Relaxed structures: SnSi2Ge3

One point defect at a time was put into SnSi2Ge3: Ge-on-Si antisite (site 2 of 4); Sn vacancy (site 1 of 2); O interstitial. The perfect cell has 24 atoms. Its lattice was held, and the atoms relaxed.

SnSi2Ge3 (Pm), relaxed in PBEsol (GPAW):
{"group": "Pm", "cell": {"a": 7.025, "b": 4.057, "c": 9.918, "beta": 90.01}, "sites": [["Ge", "1a", 0.0174, 0, 0.7448], ["Ge", "1a", 0.337, 0, 0.4227], ["Ge", "1a", 0.6466, 0, 0.0813], ["Ge", "1b", 0.1874, 0.5, 0.1006], ["Ge", "1b", 0.4823, 0.5, 0.7561], ["Ge", "1b", 0.8311, 0.5, 0.3941], ["Si", "1a", 0.3374, 0, 0.6679], ["Si", "1a", 0.6602, 0, 0.3245], ["Si", "1b", 0.1735, 0.5, 0.3417], ["Si", "1b", 0.4956, 0.5, 0.0004], ["Sn", "1a", 0.0032, 0, 0.0074], ["Sn", "1b", 0.8283, 0.5, 0.6585]]}

A neutral Ge-on-Si antisite (site 2 of 4) in SnSi2Ge3 (Pm), 24-atom cell, relaxed in PBEsol (GPAW):
24
Lattice="-7.0252 4.0569 -0.0005 7.0252 4.0569 0.0005 -0.0007 -4.0569 -9.9178" pbc="T T T"
Si -3.484 -2.028 -9.915
Sn -0.023 -0.001 -9.844
Sn -0.023 4.058 -9.844
Ge -4.558 -0.027 -9.097
Ge 2.467 0.027 -9.097
Ge -1.319 -2.028 -8.922
Ge -1.283 2.028 -8.907
Si -4.64 -0.005 -6.69
Si 2.385 0.005 -6.69
Si -1.213 2.028 -6.525
Si 5.807 2.028 -6.529
Ge -5.839 2.028 -6.012
Ge 1.184 2.028 -5.998
Ge -2.364 0.002 -5.731
Ge -2.364 4.055 -5.731
Sn -5.82 2.028 -3.391
Sn 1.196 2.028 -3.384
Si -2.368 4.052 -3.303
Si 4.658 4.062 -3.302
Ge -0.124 -0.004 -2.528
Ge 3.636 2.028 -2.462
Ge -0.124 4.06 -2.528
Ge -3.391 2.028 -2.421
Ge -3.481 6.085 0

A neutral Sn vacancy (site 1 of 2) in SnSi2Ge3 (Pm), 24-atom cell, relaxed in PBEsol (GPAW):
23
Lattice="-7.0252 4.0569 -0.0005 7.0252 4.0569 0.0005 -0.0007 -4.0569 -9.9178" pbc="T T T"
Sn -0.173 0 -9.821
Ge -1.182 -2.415 -9.135
Ge -4.36 0 -9.061
Ge 2.374 0 -9.148
Ge -1.182 2.415 -9.135
Si 2.384 0 -6.717
Si 5.826 1.976 -6.672
Si -1.2 2.081 -6.673
Si -4.628 0 -6.629
Ge 1.159 2.005 -5.979
Ge -5.866 2.052 -5.98
Ge -2.27 0 -5.795
Ge -2.361 4.057 -5.754
Si -2.261 0 -3.258
Sn 1.094 1.894 -3.296
Sn -5.931 2.163 -3.297
Si -2.389 4.057 -3.308
Ge -3.439 2.008 -2.471
Ge 3.587 2.049 -2.47
Ge -0.138 4.057 -2.53
Ge -0.214 0 -1.904
Si 3.566 2.086 -0.029
Si 3.566 6.027 -0.029

A neutral O interstitial in SnSi2Ge3 (Pm), 24-atom cell, relaxed in PBEsol (GPAW):
25
Lattice="-7.0252 4.0569 -0.0005 7.0252 4.0569 0.0005 -0.0007 -4.0569 -9.9178" pbc="T T T"
Sn 0.008 0.001 -9.751
Si -3.514 1.975 -9.76
Si 3.51 2.083 -9.755
Ge -4.734 0.002 -9.148
Ge 2.509 -0.001 -9.017
Ge -1.304 -2.043 -8.875
Ge -1.302 2.048 -8.88
Si -4.698 -0.001 -6.811
Si 2.43 -0.002 -6.614
Si 5.903 1.965 -6.49
Si -1.121 2.086 -6.496
Ge -2.353 -0.002 -6.161
Ge -5.758 2.007 -5.935
Ge 1.267 2.046 -5.938
Ge -2.334 4.053 -5.621
O -3.064 0.01 -4.473
Sn -5.69 1.986 -3.319
Sn 1.335 2.069 -3.322
Si -2.291 4.055 -3.174
Si 4.626 4.058 -2.966
Ge -0.062 0 -2.695
Ge -0.04 4.056 -2.433
Ge 3.709 1.976 -2.208
Ge -3.316 2.081 -2.203
Sn 6.878 4.061 -0.098
